Relaxed structures: LiBiO3

In LiBiO3, a fraction x of the Li atoms was replaced by Cu. Every composition used one cell of 10 atoms with 2 of these sites, and the atoms and the lattice relaxed.

LiBiO3 (R-3c), relaxed in WC (SIESTA):
{"group": "R-3c", "cell": {"a": 5.488, "c": 14.197}, "sites": [["Bi", "6b", 0, 0, 0], ["Li", "6a", 0, 0, 0.25], ["O", "18e", 0, 0.3485, 0.25]]}

LiCuBi2O6 (R32), relaxed in WC (SIESTA):
{"group": "R32", "cell": {"a": 5.527, "c": 14.547}, "sites": [["Bi", "6c", 0, 0, 0.2535], ["Cu", "3b", 0, 0, 0.5], ["Li", "3a", 0, 0, 0], ["O", "9d", 0, 0.3439, 0], ["O", "9e", 0, 0.6603, 0.5]]}

CuBiO3 (R-3c), relaxed in PBE (Quantum ESPRESSO):
{"group": "R-3c", "cell": {"a": 5.58, "c": 15.225}, "sites": [["Bi", "6b", 0, 0, 0], ["Cu", "6a", 0, 0, 0.25], ["O", "18e", 0, 0.3399, 0.75]]}

CuBiO3 (R-3c), relaxed in WC (SIESTA):
{"group": "R-3c", "cell": {"a": 5.595, "c": 14.689}, "sites": [["Bi", "6b", 0, 0, 0], ["Cu", "6a", 0, 0, 0.25], ["O", "18e", 0, 0.3357, 0.75]]}
